Relaxed structures: PbF4

In PbF4 at 2 GPa, every Pb atom was replaced by Ge or Sn. Each began in the structure of PbF4, and the atoms and the lattice relaxed at 2 GPa within its symmetry.

PbF4 (I4/mmm), at 2 GPa, relaxed in r2SCAN+D3(BJ) (VASP):
{"group": "I4/mmm", "cell": {"a": 4.262, "c": 7.495}, "sites": [["F", "4c", 0, 0.5, 0], ["F", "4e", 0, 0, 0.2641], ["Pb", "2a", 0, 0, 0]]}

PbF4 (I4/mmm), at 2 GPa, relaxed in PBE+D3(BJ) (GPAW):
{"group": "I4/mmm", "cell": {"a": 4.305, "c": 7.749}, "sites": [["F", "4c", 0, 0.5, 0], ["F", "4e", 0, 0, 0.2561], ["Pb", "2a", 0, 0, 0]]}

GeF4 (I4/mmm), at 2 GPa, relaxed in r2SCAN+D3(BJ) (VASP) (doubtful):
{"group": "I4/mmm", "cell": {"a": 3.752, "c": 7.583}, "sites": [["F", "4c", 0, 0.5, 0], ["F", "4e", 0, 0, 0.2247], ["Ge", "2a", 0, 0, 0]]}

GeF4 (I4/mmm), at 2 GPa, relaxed in PBE+D3(BJ) (GPAW):
{"group": "I4/mmm", "cell": {"a": 3.811, "c": 8.031}, "sites": [["F", "4c", 0, 0.5, 0], ["F", "4e", 0, 0, 0.215], ["Ge", "2a", 0, 0, 0]]}

SnF4 (I4/mmm), at 2 GPa, relaxed in r2SCAN+D3(BJ) (VASP) (doubtful):
{"group": "I4/mmm", "cell": {"a": 4.05, "c": 7.493}, "sites": [["F", "4c", 0, 0.5, 0], ["F", "4e", 0, 0, 0.2534], ["Sn", "2a", 0, 0, 0]]}

SnF4 (I4/mmm), at 2 GPa, relaxed in PBE+D3(BJ) (GPAW):
{"group": "I4/mmm", "cell": {"a": 4.097, "c": 7.739}, "sites": [["F", "4c", 0, 0.5, 0], ["F", "4e", 0, 0, 0.2454], ["Sn", "2a", 0, 0, 0]]}
